Relaxed structures: YScInN3

In YScInN3, one Sc atom in 4 was replaced by Ti, Zr or Sn. All runs used one cell of 24 atoms, in which the atoms and the lattice relaxed.

Ti substituting for Sc in YScInN3 (P3m1), 1 in 4, relaxed in PBEsol (VASP):
{"group": "P3m1", "cell": {"a": 6.589, "c": 7.961}, "sites": [["In", "1b", "1/3", "2/3", 0.3307], ["In", "3d", 0.3317, 0.1659, 0.3269], ["N", "1a", 0, 0, 0.4927], ["N", "1b", "1/3", "2/3", 0.8462], ["N", "1c", "2/3", "1/3", 0.1566], ["N", "3d", 0.1629, 0.3258, 0.1545], ["N", "3d", 0.3189, 0.1594, 0.851], ["N", "3d", 0.5007, 0.0015, 0.4948], ["Sc", "3d", 0.0033, 0.5016, 0.0092], ["Ti", "1a", 0, 0, 0.9903], ["Y", "1c", "2/3", "1/3", 0.6708], ["Y", "3d", 0.1668, 0.3336, 0.6679]]}

Zr substituting for Sc in YScInN3 (P3m1), 1 in 4, relaxed in PBEsol (VASP):
{"group": "P3m1", "cell": {"a": 6.627, "c": 8.009}, "sites": [["In", "1b", "1/3", "2/3", 0.3288], ["In", "3d", 0.3357, 0.1678, 0.3305], ["N", "1a", 0, 0, 0.4918], ["N", "1b", "1/3", "2/3", 0.8449], ["N", "1c", "2/3", "1/3", 0.1588], ["N", "3d", 0.1659, 0.3318, 0.1569], ["N", "3d", 0.3287, 0.1644, 0.8474], ["N", "3d", 0.5002, 0.0004, 0.494], ["Sc", "3d", 0.0012, 0.5006, 0.0055], ["Y", "1c", "2/3", "1/3", 0.6699], ["Y", "3d", 0.1673, 0.3346, 0.6666], ["Zr", "1a", 0, 0, 0.0034]]}

Sn substituting for Sc in YScInN3 (P3m1), 1 in 4, relaxed in PBEsol (VASP):
{"group": "P3m1", "cell": {"a": 6.665, "c": 7.987}, "sites": [["In", "1b", "1/3", "2/3", 0.3313], ["In", "3d", 0.3331, 0.1666, 0.3293], ["N", "1a", 0, 0, 0.4967], ["N", "1b", "1/3", "2/3", 0.8462], ["N", "1c", "2/3", "1/3", 0.1587], ["N", "3d", 0.001, 0.5005, 0.495], ["N", "3d", 0.1641, 0.3282, 0.1584], ["N", "3d", 0.3401, 0.1701, 0.8441], ["Sc", "3d", 0.5002, 0.0004, 0.0071], ["Sn", "1a", 0, 0, 0.9977], ["Y", "1c", "2/3", "1/3", 0.6657], ["Y", "3d", 0.1674, 0.3348, 0.6673]]}
